SnPF (P-6m2)

This crystal was modelled from SnAsF (P3m1; itself made from SnS2 by substitution) by replacing As by Sb, then replacing Sb by P.

We optimised the atoms and lattice with plane-wave PBEsol in GPAW, keeping the symmetry. We then ran r2SCAN (VASP) on the result. For comparison we relaxed it with the machine-learned potential PET-MAD-S 1.6.

Computing times, on virtual CPUs of a shared server
Method | k-points | One run
PBEsol (GPAW) | 9×9×11 | 34 s on 2 CPUs
r2SCAN (VASP) | 9×9×11 | not given
PET-MAD-S 1.6 | n/a | under 1 s on 1 CPU
One run is the wall time to compute the 3-atom cell from scratch, at fixed geometry with those k-points, plus any analysis of its bands, orbitals and charges, which differs between methods.

A machine-learned potential finds that this structure, once disturbed, distorts and gains at least 385 meV per atom. The density of states is a broadened average over interpolated bands, and can be 20% or more from the value at the Fermi level itself. The formation energy's elemental references include orthorhombic P. The Fermi velocity is from interpolated bands, which at times puts it 10 to 20% too low.

The crystal is hexagonal (P-6m2). Its primitive cell in extended XYZ format, in Å:
3
Lattice="4.1915 0 0 -2.0957 3.6299 0 0 0 3.1497" pbc="T T T"
F 2.096 1.21 2.625
P 0 2.42 1.05
Sn 0 0 2.625

Property | PBEsol | PET-MAD-S 1.6 | r2SCAN
Formation energy (eV/atom) | −0.595 | −0.541 | n/a
Volume per atom (Å³) | 15.97 | 16.58 | n/a
Density of states at E_F (states/eV per atom) | 0.32 | n/a | 0.25
Highest phonon at Γ (cm⁻¹) | n/a | 267 | n/a
Mean Fermi velocity (10⁵ m/s) | 7.9 | n/a | 9.7

It has no band gap in PBEsol.

At 0 K, local-orbital WC in the program SIESTA finds it unstable, with imaginary vibration at the zone centre (down to 91i cm⁻¹).